Relaxed structures: CaSc2O4

A uniaxial stress strained CaSc2O4 along [010]. Positive strain is tensile. The atoms and the rest of the lattice relaxed, so that the only stress is the imposed one.

CaSc2O4 (Pnma), relaxed in r2SCAN (VASP):
{"group": "Pnma", "cell": {"a": 9.465, "b": 3.147, "c": 11.13}, "sites": [["Ca", "4c", 0.2444, 0.25, 0.8471], ["O", "4c", 0.0219, 0.75, 0.216], ["O", "4c", 0.08, 0.25, 0.4243], ["O", "4c", 0.1236, 0.75, 0.9761], ["O", "4c", 0.2078, 0.75, 0.6721], ["Sc", "4c", 0.0701, 0.25, 0.6124], ["Sc", "4c", 0.0803, 0.25, 0.1069]]}

CaSc2O4 (Pnma), relaxed in PBEsol (Quantum ESPRESSO):
{"group": "Pnma", "cell": {"a": 9.373, "b": 3.124, "c": 11.04}, "sites": [["Ca", "4c", 0.2446, 0.25, 0.8472], ["O", "4c", 0.0211, 0.75, 0.216], ["O", "4c", 0.0795, 0.25, 0.4238], ["O", "4c", 0.1245, 0.75, 0.9763], ["O", "4c", 0.2082, 0.75, 0.6728], ["Sc", "4c", 0.0715, 0.25, 0.6119], ["Sc", "4c", 0.0796, 0.25, 0.1073]]}

CaSc2O4 (Pnma), +1.5% uniaxial strain along [010], relaxed in r2SCAN (VASP):
{"group": "Pnma", "cell": {"a": 9.43, "b": 3.194, "c": 11.089}, "sites": [["Ca", "4c", 0.245, 0.25, 0.8476], ["O", "4c", 0.0208, 0.75, 0.2159], ["O", "4c", 0.0788, 0.25, 0.4237], ["O", "4c", 0.124, 0.75, 0.9768], ["O", "4c", 0.2084, 0.75, 0.672], ["Sc", "4c", 0.0717, 0.25, 0.6119], ["Sc", "4c", 0.0789, 0.25, 0.1078]]}

CaSc2O4 (Pnma), +1.5% uniaxial strain along [010], relaxed in PBEsol (Quantum ESPRESSO):
{"group": "Pnma", "cell": {"a": 9.338, "b": 3.171, "c": 10.997}, "sites": [["Ca", "4c", 0.2453, 0.25, 0.8478], ["O", "4c", 0.0199, 0.75, 0.2158], ["O", "4c", 0.0782, 0.25, 0.4232], ["O", "4c", 0.1249, 0.75, 0.977], ["O", "4c", 0.2088, 0.75, 0.6728], ["Sc", "4c", 0.0731, 0.25, 0.6114], ["Sc", "4c", 0.0782, 0.25, 0.1081]]}

CaSc2O4 (Pnma), +3% uniaxial strain along [010], relaxed in r2SCAN (VASP):
{"group": "Pnma", "cell": {"a": 9.396, "b": 3.241, "c": 11.046}, "sites": [["Ca", "4c", 0.2457, 0.25, 0.8482], ["O", "4c", 0.0196, 0.75, 0.2158], ["O", "4c", 0.0776, 0.25, 0.4232], ["O", "4c", 0.1244, 0.75, 0.9775], ["O", "4c", 0.2091, 0.75, 0.6719], ["Sc", "4c", 0.0734, 0.25, 0.6114], ["Sc", "4c", 0.0775, 0.25, 0.1087]]}

CaSc2O4 (Pnma), +3% uniaxial strain along [010], relaxed in PBEsol (Quantum ESPRESSO):
{"group": "Pnma", "cell": {"a": 9.302, "b": 3.218, "c": 10.954}, "sites": [["Ca", "4c", 0.2461, 0.25, 0.8484], ["O", "4c", 0.0186, 0.75, 0.2157], ["O", "4c", 0.0769, 0.25, 0.4226], ["O", "4c", 0.1254, 0.75, 0.9778], ["O", "4c", 0.2096, 0.75, 0.6727], ["Sc", "4c", 0.075, 0.25, 0.6108], ["Sc", "4c", 0.0767, 0.25, 0.1091]]}

CaSc2O4 (Pnma), +4.5% uniaxial strain along [010], relaxed in r2SCAN (VASP):
{"group": "Pnma", "cell": {"a": 9.359, "b": 3.289, "c": 11.003}, "sites": [["Ca", "4c", 0.2466, 0.25, 0.8489], ["O", "4c", 0.0181, 0.75, 0.2157], ["O", "4c", 0.0763, 0.25, 0.4226], ["O", "4c", 0.1249, 0.75, 0.9782], ["O", "4c", 0.2101, 0.75, 0.6717], ["Sc", "4c", 0.0755, 0.25, 0.6107], ["Sc", "4c", 0.0758, 0.25, 0.1098]]}

CaSc2O4 (Pnma), +4.5% uniaxial strain along [010], relaxed in PBEsol (Quantum ESPRESSO):
{"group": "Pnma", "cell": {"a": 9.262, "b": 3.264, "c": 10.911}, "sites": [["Ca", "4c", 0.2471, 0.25, 0.8491], ["O", "4c", 0.0169, 0.75, 0.2157], ["O", "4c", 0.0755, 0.25, 0.422], ["O", "4c", 0.1261, 0.75, 0.9786], ["O", "4c", 0.2107, 0.75, 0.6726], ["Sc", "4c", 0.0748, 0.25, 0.1103], ["Sc", "4c", 0.0773, 0.25, 0.6101]]}

CaSc2O4 (Pnma), +4.5% uniaxial strain along [010], other dimensions held, relaxed in r2SCAN (VASP):
{"group": "Pnma", "cell": {"a": 9.465, "b": 3.289, "c": 11.131}, "sites": [["Ca", "4c", 0.245, 0.25, 0.8489], ["O", "4c", 0.0204, 0.75, 0.2157], ["O", "4c", 0.0774, 0.25, 0.4239], ["O", "4c", 0.1228, 0.75, 0.977], ["O", "4c", 0.2086, 0.75, 0.6702], ["Sc", "4c", 0.0725, 0.25, 0.6114], ["Sc", "4c", 0.0772, 0.25, 0.109]]}

CaSc2O4 (Pnma), +4.5% uniaxial strain along [010], other dimensions held, relaxed in PBEsol (Quantum ESPRESSO):
{"group": "Pnma", "cell": {"a": 9.373, "b": 3.264, "c": 11.04}, "sites": [["Ca", "4c", 0.2453, 0.25, 0.8491], ["O", "4c", 0.0194, 0.75, 0.2156], ["O", "4c", 0.0767, 0.25, 0.4234], ["O", "4c", 0.1237, 0.75, 0.9773], ["O", "4c", 0.209, 0.75, 0.6709], ["Sc", "4c", 0.074, 0.25, 0.6108], ["Sc", "4c", 0.0764, 0.25, 0.1095]]}
